Cs2AgPbBr5Cl (I4mm)

Cs2AgPbBr5Cl was derived from Cs2AgPbCl6 (I4/m) by replacing 83.3% of the Cl by Br in an ordered pattern.

How was it computed?
We optimised the atoms and lattice with plane-wave PBEsol, keeping the symmetry. For comparison we relaxed it with the hybrid HSE06 and the machine-learned potential SevenNet-0.

Computing times, on virtual CPUs of a shared AMD EPYC server
Method | k-points | One run
PBEsol | 6×6×6 | 70 s on 1 CPU
r2SCAN | 6×6×6 | 61 s on 1 CPU
HSE06 | 6×6×6 | 59 s on 12 CPUs
SevenNet-0 | n/a | 1.1 s on 1 CPU
One run is the wall time to compute the 10-atom cell from scratch, at fixed geometry with those k-points, plus any analysis of its bands, orbitals and charges, which differs between methods.

The formation energy's elemental references include the Br2 molecule. HSE06 tends to make a metal's bands too wide and its moments too large, so a GGA is often nearer to measurement. The density of states is a broadened average over interpolated bands, and can be 20% or more from the value at the Fermi level itself.

What does the calculation predict?
Property | Method and value
Formation energy (eV/atom) | PBEsol gives −1.261, HSE06 gives −1.267, SevenNet-0 gives −1.269
Volume per atom (Å³) | PBEsol gives 33.61, HSE06 gives 35.41, SevenNet-0 gives 37.08
Density of states within 0.4 eV of E_F (states/eV per atom) | PBEsol gives 0.17, HSE06 gives 0.13

It has no band gap in PBEsol. It has none in HSE06 either.

What is known of its stability?
At 0 K, PBEsol finds a vibration that is very soft or unstable, though r2SCAN in a DFT program finds no imaginary vibration at the zone centre.

Where are the atoms?
The crystal is tetragonal (I4mm). Its primitive cell in POSCAR format:
Cs2AgPbBr5Cl
1.0
-3.933 3.933 5.4315
3.933 -3.933 5.4315
3.933 3.933 -5.4315
Br Cl Ag Cs Pb
5 1 1 2 1
Direct
0.2416 0.2416 0
0.2439 0.2439 0.4863
0.7576 0.7576 0.5137
0.2439 0.7576 0
0.7576 0.2439 0
0.7559 0.7559 0
0.9929 0.9929 0
0.7512 0.2512 0.5
0.2512 0.7512 0.5
0.5041 0.5041 0